Relaxed structures: GaAs

Films of GaAs with (110) faces were cut to different thicknesses. Each has the bulk's composition, and bare surfaces. The in-plane lattice was held at the bulk's, and all atoms relaxed.

The (110) surface of GaAs (F-43m), 4.1 Å film, relaxed in PBE (VASP):
4
Lattice="5.7473 0 0 0 4.0639 0 0 0 15.0391" pbc="T T F"
As 4.097 0 6.254
Ga 3.087 2.032 7.229
Ga 0.214 0 7.81
As 1.223 2.032 8.786

The (110) surface of GaAs (F-43m), 12.2 Å film, relaxed in PBE (VASP):
12
Lattice="5.7473 0 0 0 4.0639 0 0 0 23.1956" pbc="T T F"
As 4.389 0 6.268
Ga 3.192 2.032 6.978
Ga 5.63 0 8.446
As 1.327 2.032 8.578
As 4.231 0 10.539
Ga 2.784 2.032 10.624
Ga 5.658 0 12.571
As 1.357 2.032 12.657
As 4.201 0 14.618
Ga 2.756 2.032 14.749
Ga 0.318 0 16.218
As 1.515 2.032 16.927

The (110) surface of GaAs (F-43m), 16.3 Å film, relaxed in PBE (VASP):
16
Lattice="5.7473 0 0 0 4.0639 0 0 0 27.2739" pbc="T T F"
As 4.413 0 6.276
Ga 3.212 2.032 6.977
Ga 5.65 0 8.458
As 1.348 2.032 8.577
As 4.256 0 10.555
Ga 2.81 2.032 10.618
Ga 5.68 0 12.596
As 1.369 2.032 12.64
As 4.242 0 14.633
Ga 2.806 2.032 14.677
Ga 5.683 0 16.656
As 1.382 2.032 16.719
As 4.222 0 18.697
Ga 2.776 2.032 18.816
Ga 0.339 0 20.297
As 1.539 2.032 20.998
